CuAuBrI (Pmm2)

CuAuBrI was built from AgAuClI (Pmm2; itself made from AgI by substitution) by replacing Ag by Cu, then replacing Cu by Na, then replacing Na by Cu, then replacing Cl by Br.

The geometry is from PBEsol (Quantum ESPRESSO, 45 Ry cutoff) under symmetry constraints. Values from PBE+U (VASP; U = 4 eV on Cu d) and the machine-learned potential PET-OMat-S follow a separate relaxation.

Computing times, on virtual CPUs of a shared server
Method | k-points | One run
PBEsol (Quantum ESPRESSO) | 7×7×5 | 2.7 min on 2 CPUs
PBE+U (VASP) | 7×7×5 | not given
SCAN (VASP) | 7×7×5 | not given
PET-OMat-S | n/a | under 1 s on 1 CPU
One run is the wall time to compute the 4-atom cell from scratch, at fixed geometry with those k-points, plus any analysis of its bands, orbitals and charges, which differs between methods.

A machine-learned potential finds that this structure, once disturbed, distorts and gains at least 103 meV per atom. Spin-orbit coupling is left out of the properties listed below, though the crystal holds I. The formation energy's elemental references include the Br2 molecule and the I2 molecule.

The crystal is orthorhombic (Pmm2). Its primitive cell in JSON:
{"lattice_angstrom": [[4.2038, 0.0, 0.0], [0.0, 4.2554, 0.0], [0.0, 0.0, 6.0421]], "species": ["Br", "Cu", "I", "Au"], "fractional": [[0.0, 0.5, 0.8424], [0.0, 0.0, 0.6369], [0.5, 0.0, 0.3974], [0.5, 0.5, 0.1233]]}

At 0 K, PBEsol in the program VASP finds it unstable, with imaginary vibration at the zone centre (down to 28i cm⁻¹).

Property | Method and value
Band gap (eV) | PBEsol gives 0.00, PBE+U gives 0.30
Formation energy (eV/atom) | PBEsol gives −0.121, PET-OMat-S gives −0.150
Volume per atom (Å³) | PBEsol gives 27.02, PBE+U gives 29.30, PET-OMat-S gives 29.08
Harmonic-mean electron mass (m_e) | PBE+U gives 0.098
Harmonic-mean hole mass (m_e) | PBE+U gives 0.21
Highest TO phonon at Γ (cm⁻¹) | PET-OMat-S gives 132

It has no band gap in PBEsol.